Relaxed structures: Pb2STe

In Pb2STe, every Pb atom was replaced by Mg, Ge, Cd or Sn. Each began in the structure of Pb2STe, and the atoms and the lattice relaxed within its symmetry.

Pb2STe (R-3m), relaxed in r2SCAN+rVV10:
{"group": "R-3m", "cell": {"a": 4.396, "c": 42.944}, "sites": [["Pb", "3a", 0, 0, 0], ["Pb", "3b", 0, 0, 0.5], ["Pb", "6c", 0, 0, 0.2416], ["S", "6c", 0, 0, 0.129], ["Te", "6c", 0, 0, 0.3791]]}

Pb2STe (R-3m), relaxed in HSE06:
{"group": "R-3m", "cell": {"a": 4.41, "c": 43.245}, "sites": [["Pb", "3a", 0, 0, 0], ["Pb", "3b", 0, 0, 0.5], ["Pb", "6c", 0, 0, 0.2419], ["S", "6c", 0, 0, 0.1288], ["Te", "6c", 0, 0, 0.3789]]}

Mg2STe (R-3m), relaxed in r2SCAN:
{"group": "R-3m", "cell": {"a": 3.95, "c": 38.738}, "sites": [["Mg", "3a", 0, 0, 0], ["Mg", "3b", 0, 0, 0.5], ["Mg", "6c", 0, 0, 0.2414], ["S", "6c", 0, 0, 0.1293], ["Te", "6c", 0, 0, 0.3792]]}

Mg2STe (R-3m), relaxed in PBEsol:
{"group": "R-3m", "cell": {"a": 3.927, "c": 38.508}, "sites": [["Mg", "3a", 0, 0, 0], ["Mg", "3b", 0, 0, 0.5], ["Mg", "6c", 0, 0, 0.2412], ["S", "6c", 0, 0, 0.1294], ["Te", "6c", 0, 0, 0.3793]]}

Mg2STe (R-3m), relaxed in HSE06:
{"group": "R-3m", "cell": {"a": 3.939, "c": 38.654}, "sites": [["Mg", "3a", 0, 0, 0], ["Mg", "3b", 0, 0, 0.5], ["Mg", "6c", 0, 0, 0.2413], ["S", "6c", 0, 0, 0.1293], ["Te", "6c", 0, 0, 0.3792]]}

Ge2STe (R-3m), unstable to distortion according to a learned potential, relaxed in r2SCAN:
{"group": "R-3m", "cell": {"a": 4.032, "c": 39.195}, "sites": [["Ge", "3a", 0, 0, 0], ["Ge", "3b", 0, 0, 0.5], ["Ge", "6c", 0, 0, 0.2415], ["S", "6c", 0, 0, 0.1291], ["Te", "6c", 0, 0, 0.3794]]}

Ge2STe (R-3m), unstable to distortion according to a learned potential, relaxed in PBEsol:
{"group": "R-3m", "cell": {"a": 3.985, "c": 38.728}, "sites": [["Ge", "3a", 0, 0, 0], ["Ge", "3b", 0, 0, 0.5], ["Ge", "6c", 0, 0, 0.2408], ["S", "6c", 0, 0, 0.1293], ["Te", "6c", 0, 0, 0.3797]]}

Ge2STe (R-3m), unstable to distortion according to a learned potential, relaxed in HSE06:
{"group": "R-3m", "cell": {"a": 4.024, "c": 39.188}, "sites": [["Ge", "3a", 0, 0, 0], ["Ge", "3b", 0, 0, 0.5], ["Ge", "6c", 0, 0, 0.2414], ["S", "6c", 0, 0, 0.129], ["Te", "6c", 0, 0, 0.3793]]}

Cd2STe (R-3m), unstable to distortion according to a learned potential, relaxed in r2SCAN:
{"group": "R-3m", "cell": {"a": 4.07, "c": 40.245}, "sites": [["Cd", "3a", 0, 0, 0], ["Cd", "3b", 0, 0, 0.5], ["Cd", "6c", 0, 0, 0.2412], ["S", "6c", 0, 0, 0.1293], ["Te", "6c", 0, 0, 0.3791]]}

Cd2STe (R-3m), unstable to distortion according to a learned potential, relaxed in PBEsol:
{"group": "R-3m", "cell": {"a": 4.005, "c": 40.055}, "sites": [["Cd", "3a", 0, 0, 0], ["Cd", "3b", 0, 0, 0.5], ["Cd", "6c", 0, 0, 0.2406], ["S", "6c", 0, 0, 0.1293], ["Te", "6c", 0, 0, 0.3791]]}

Cd2STe (R-3m), unstable to distortion according to a learned potential, relaxed in HSE06:
{"group": "R-3m", "cell": {"a": 4.069, "c": 40.181}, "sites": [["Cd", "3a", 0, 0, 0], ["Cd", "3b", 0, 0, 0.5], ["Cd", "6c", 0, 0, 0.2414], ["S", "6c", 0, 0, 0.1292], ["Te", "6c", 0, 0, 0.3791]]}

Sn2STe (R-3m), relaxed in r2SCAN:
{"group": "R-3m", "cell": {"a": 4.314, "c": 41.937}, "sites": [["S", "6c", 0, 0, 0.1291], ["Sn", "3a", 0, 0, 0], ["Sn", "3b", 0, 0, 0.5], ["Sn", "6c", 0, 0, 0.2412], ["Te", "6c", 0, 0, 0.3794]]}

Sn2STe (R-3m), relaxed in PBEsol:
{"group": "R-3m", "cell": {"a": 4.262, "c": 41.376}, "sites": [["S", "6c", 0, 0, 0.1293], ["Sn", "3a", 0, 0, 0], ["Sn", "3b", 0, 0, 0.5], ["Sn", "6c", 0, 0, 0.2407], ["Te", "6c", 0, 0, 0.3797]]}

Sn2STe (R-3m), relaxed in r2SCAN+rVV10:
{"group": "R-3m", "cell": {"a": 4.291, "c": 41.637}, "sites": [["S", "6c", 0, 0, 0.1292], ["Sn", "3a", 0, 0, 0], ["Sn", "3b", 0, 0, 0.5], ["Sn", "6c", 0, 0, 0.2411], ["Te", "6c", 0, 0, 0.3795]]}

Sn2STe (R-3m), relaxed in HSE06:
{"group": "R-3m", "cell": {"a": 4.305, "c": 41.962}, "sites": [["S", "6c", 0, 0, 0.129], ["Sn", "3a", 0, 0, 0], ["Sn", "3b", 0, 0, 0.5], ["Sn", "6c", 0, 0, 0.2414], ["Te", "6c", 0, 0, 0.3793]]}

Sn2STe (R-3m), held on the lattice of Pb2STe, relaxed in r2SCAN:
{"group": "R-3m", "cell": {"a": 4.422, "c": 43.251}, "sites": [["S", "6c", 0, 0, 0.1289], ["Sn", "3a", 0, 0, 0], ["Sn", "3b", 0, 0, 0.5], ["Sn", "6c", 0, 0, 0.2417], ["Te", "6c", 0, 0, 0.3791]]}

Sn2STe (R-3m), held on the lattice of Pb2STe, relaxed in PBEsol:
{"group": "R-3m", "cell": {"a": 4.362, "c": 42.696}, "sites": [["S", "6c", 0, 0, 0.129], ["Sn", "3a", 0, 0, 0], ["Sn", "3b", 0, 0, 0.5], ["Sn", "6c", 0, 0, 0.2413], ["Te", "6c", 0, 0, 0.3793]]}

Sn2STe (R-3m), held on the lattice of Pb2STe, relaxed in HSE06:
{"group": "R-3m", "cell": {"a": 4.41, "c": 43.245}, "sites": [["S", "6c", 0, 0, 0.1287], ["Sn", "3a", 0, 0, 0], ["Sn", "3b", 0, 0, 0.5], ["Sn", "6c", 0, 0, 0.2419], ["Te", "6c", 0, 0, 0.379]]}
